Crystal record: CsKAgInCl6 (P4/nmm)

CsKAgInCl6 was derived from Cs2AgInCl6 (Fm-3m) by replacing 50% of the Cs by K in an ordered pattern, then rearranging the K and Cs atoms into a pattern of space group P4/nmm.

Method
PBEsol: plane-wave DFT (VASP), gave the structure
HSE06@PBE: hybrid DFT (GPAW), at the PBEsol geometry
PET-MAD-S 1.6: machine-learned potential, relaxed for itself
MS2: meta-GGA DFT (GPAW), at the PBEsol geometry

Computing times, on virtual CPUs of a shared server
Method | k-points | One run
PBEsol (VASP) | 3×3×2 | not given
MS2 (GPAW) | 3×3×2 | 16 min on 8 CPUs
HSE06@PBE (GPAW) | 2×2×1 | 2 min on 6 CPUs
PET-MAD-S 1.6 | n/a | under 1 s on 1 CPU
One run is the wall time to compute the 20-atom cell from scratch, at fixed geometry with those k-points, plus any analysis of its bands, orbitals and charges, which differs between methods.

Structure
Tetragonal, P4/nmm (No. 129, origin choice 1), with a = 7.299 Å, c = 10.303 Å
Cl 8j (0.244, 0.256, 0.2580), 2c (0, 1/2, 0.0094), 2c (0, 1/2, 0.4989)
Ag 2c (1/2, 0, 0.2450)
In 2c (0, 1/2, 0.2557)
K 2b (0, 0, 1/2)
Cs 2a (0, 0, 0)

In has 6 Cl at 2.51 to 2.54 Å; Ag has 6 Cl at 2.62 to 2.64 Å.

Properties
Property | Method and value
Band gap (eV) | PBEsol gives 0.77, HSE06@PBE gives 2.23, MS2 gives 1.21
Formation energy (eV/atom) | PBEsol gives −1.399, PET-MAD-S 1.6 gives −1.649
Volume per atom (Å³) | PBEsol gives 27.45, PET-MAD-S 1.6 gives 28.44
Harmonic-mean electron mass (m_e) | PBEsol gives 0.262

In PBEsol the gap is direct in this ordered cell; the valence edge is mainly Ag d and Cl p; the conduction edge is mainly In s and Ag s.

Stability
At 0 K, PET-MAD-S 1.6 finds it unstable, with imaginary vibration at the zone centre (down to 39i cm⁻¹).